Ca2YS3 (P-3m1)

The starting structure is a calculated one from the Open Quantum Materials Database.

Method
The geometry is from r2SCAN (our DFT code, 500 eV cutoff) under symmetry constraints. Values from PBEsol (our DFT code) follow a separate relaxation.

Computing times, on virtual CPUs of a shared Intel Xeon server
Method | k-points | One run
r2SCAN (our DFT code) | 12×12×4 | 73 s on 1 CPU
PBEsol (our DFT code) | 12×12×4 | 30 s on 1 CPU
TPSS (VASP) | 12×12×4 | not given
OFR2 (VASP) | 12×12×4 | not given
HSE06 (our DFT code) | 10×10×3 | 53 s on 4 CPUs
HSEsol (our DFT code) | 10×10×3 | 40 s on 4 CPUs
One run is the wall time to compute the 6-atom cell from scratch, at fixed geometry with those k-points, plus any analysis of its bands, orbitals and charges, which differs between methods.

The formation energy's elemental references include the S8 molecule. The plasma energy is the unscreened one, from the bands' slopes on the Fermi surface, which was sampled on a fine grid of its own, and not on the k-mesh. It is not the plasmon's energy, which is shifted by transitions between bands. Among metals that have been measured, Drude fits to optical data mostly come within 10% of such values for simple and noble metals. They are up to about 40% lower for transition metals and their compounds, and lower still for strongly correlated ones. The mean over directions is a root mean square, and can be far from the value in any one direction: here the values in the basal plane and along c differ by a factor of up to 2.5. The resistivity is only the part that phonons cause in a perfect, ordered crystal, by the Boltzmann equation with harmonic phonons and no thermal expansion. In tests, half of 74 compounds measured 1.1 to 2 times r2SCAN's value, or 1.2 to 2.1 times PBEsol's, in part from their defects. A quarter measured more, carbides often several times as much, and a few about a third less than was computed. The mean over directions is the inverse of the mean conductivity, and is near a polycrystal's value.

Structure
The crystal is trigonal (P-3m1). Its primitive cell in POSCAR format:
Ca2YS3
1.0
3.9612 0 0
-1.9806 3.4305 0
0 0 9.813
S Ca Y
3 2 1
Direct
0 0 0.5
0.3333 0.6667 0.8376
0.6667 0.3333 0.1624
0.3333 0.6667 0.333
0.6667 0.3333 0.667
0 0 0

Properties
Property | Method and value
Formation energy (eV/atom) | r2SCAN gives −2.411, PBEsol gives −2.197
Volume per atom (Å³) | r2SCAN gives 22.22, PBEsol gives 21.45
Resistivity from phonons at 300 K (mean over directions), in μΩ cm | r2SCAN gives 35.9, PBEsol gives 30.7
Drude plasma energy (mean over directions), in eV | r2SCAN gives 3.43, PBEsol gives 3.51

It has no band gap in r2SCAN, and the states at the Fermi level are mainly Y d. It has none in HSE06 or HSEsol either.

Stability
At 0 K, r2SCAN finds no imaginary vibration in a supercell of 192 atoms.